Hf3PbO (Cmcm)

This crystal was built from Zr3PbO (Cmcm) by replacing Zr by Hf.

PBEsol: plane-wave DFT (Quantum ESPRESSO), gave the structure
SevenNet-0: machine-learned potential, relaxed for itself

Computing times, on virtual CPUs of a shared Intel Xeon server
Method | k-points | One run
PBEsol (Quantum ESPRESSO) | 10×10×4 | 5.9 min on 16 CPUs
r2SCAN (VASP) | 10×10×4 | not given
OFR2 (VASP) | 10×10×4 | not given
SevenNet-0 | n/a | under 1 s on 1 CPU
One run is the wall time to compute the 10-atom cell from scratch, at fixed geometry with those k-points, plus any analysis of its bands, orbitals and charges, which differs between methods.

The density of states is a broadened average over interpolated bands, and can be 20% or more from the value at the Fermi level itself.

Method | Formation energy (eV/atom) | Volume per atom (Å³) | Bulk modulus (GPa) | Density of states at E_F (states/eV per atom)
PBEsol | −1.036 | 17.77 | n/a | 0.57
SevenNet-0 | −0.987 | 18.32 | 137 | n/a

It has no band gap in PBEsol, and the states at the Fermi level are mainly Hf d.

At 0 K, SevenNet-0 finds no imaginary vibration in a supercell of 40 atoms.

Orthorhombic, Cmcm (No. 63), with a = 3.261 Å, b = 11.660 Å, c = 9.349 Å
O 4a (0, 0, 0)
Hf 4c (0, 0.0265, 3/4), 8f (0, 0.6262, 0.028)
Pb 4c (0, 0.2523, 1/4)